Crystal record: Cs2LiOsC6N6 (Fm-3m)

This crystal was built from Cs2LiFeC6N6 (Fm-3m) by replacing Fe by Os.

Method
VASP relaxed the cell in PBEsol, with PBE PAW potentials (Li_sv, C, N, Cs_sv, Os), a 520 eV cutoff, Gaussian smearing of 0.1 eV. That geometry also served for PBEsol+SOC (VASP).

Computing times, on virtual CPUs of a shared Intel Xeon server
Method | k-points | One run
PBEsol (VASP) | 5×5×5 | not given
PBEsol+SOC (VASP) | 5×5×5 | not given
r2SCAN (Quantum ESPRESSO) | 5×5×5 | 15 min on 16 CPUs
MS1 (VASP) | 5×5×5 | not given
HSE12 (VASP) | 3×3×3 | not given
One run is the wall time to compute the 16-atom cell from scratch, at fixed geometry with those k-points, plus any analysis of its bands, orbitals and charges, which differs between methods.

A machine-learned potential finds that this structure, once disturbed, distorts and gains at least 7 meV per atom. The formation energy's elemental references include diamond-cubic C. The density of states is a broadened average over interpolated bands, and can be 20% or more from the value at the Fermi level itself. The spins were started parallel, and another order may lie lower. A review of the runs doubts the band gap from HSE12 (VASP), as the run may have ended in a false, metastable or unconverged electronic or spin state.

Properties
Formation energy (eV/atom): PBEsol gives −0.123
Spin moment per atom (μB): PBEsol gives 0.06, PBEsol+SOC gives 0.03
Volume per atom (Å³): PBEsol gives 19.09
Density of states within 0.4 eV of E_F (states/eV per atom): PBEsol gives 0.35, PBEsol+SOC gives 0.30

It has no band gap in PBEsol, and the states at the Fermi level are mainly Os d and N p. The machine-learned potential MACE-MPA-0 disagrees on the formation energy, giving −0.308 eV/atom. The hybrid HSE06 in the program VASP has no result, as it failed a test of convergence.

Stability
At 0 K, the machine-learned potential MACE-MPA-0 finds it unstable, with imaginary vibration at the zone centre (down to 32i cm⁻¹).

Structure
The crystal is cubic (Fm-3m). Its primitive cell in extended XYZ format, in Å:
16
Lattice="0 5.3453 5.3453 5.3453 0 5.3453 5.3453 5.3453 0" pbc="T T T"
Li 0 0 0
C 3.327 5.345 5.345
C 7.363 5.345 5.345
C 5.345 3.327 5.345
C 5.345 7.363 5.345
C 5.345 5.345 3.327
C 5.345 5.345 7.363
N 2.15 5.345 5.345
N 8.541 5.345 5.345
N 5.345 2.15 5.345
N 5.345 8.541 5.345
N 5.345 5.345 2.15
N 5.345 5.345 8.541
Os 5.345 5.345 5.345
Cs 2.673 2.673 2.673
Cs 8.018 8.018 8.018